Ti2TaAg3 (P4/mmm)

Ti2TaAg3 was derived from Ti2TaRu3 (P4/mmm; itself made from TiRu by substitution) by replacing Ru by Ag.

Method
The geometry is from LDA (VASP, 450 eV cutoff) under symmetry constraints. Values from the machine-learned potential SevenNet-l3i5 follow a separate relaxation.

Computing times, on virtual CPUs of a shared server
Method | k-points | One run
LDA (VASP) | 12×12×4 | not given
rSCAN (Quantum ESPRESSO) | 12×12×4 | 7.3 min on 6 CPUs
SevenNet-l3i5 | n/a | under 1 s on 1 CPU
One run is the wall time to compute the 6-atom cell from scratch, at fixed geometry with those k-points, plus any analysis of its bands, orbitals and charges, which differs between methods.

The cell's proportions changed by 52% as it relaxed. The density of states is a broadened average over interpolated bands, and can be 20% or more from the value at the Fermi level itself.

Properties
Method | Formation energy (eV/atom) | Volume per atom (Å³) | Bulk modulus (GPa) | Density of states at E_F (states/eV per atom)
LDA | 0.113 | 15.96 | n/a | 1.00
SevenNet-l3i5 | 0.167 | 17.60 | 136 | n/a

It has no band gap in LDA.

Stability
At 0 K, SevenNet-l3i5 finds no imaginary vibration in a supercell of 24 atoms. In LDA it is unstable against its elements.

Structure
The crystal is tetragonal (P4/mmm). Its primitive cell in fractional coordinates:
a, b, c = 2.748, 2.748, 12.676 Å; α, β, γ = 90°, 90°, 90°
Ti 0 0 0.3352
Ti 0 0 0.6648
Ag 0.5 0.5 0.1714
Ag 0.5 0.5 0.5
Ag 0.5 0.5 0.8286
Ta 0 0 0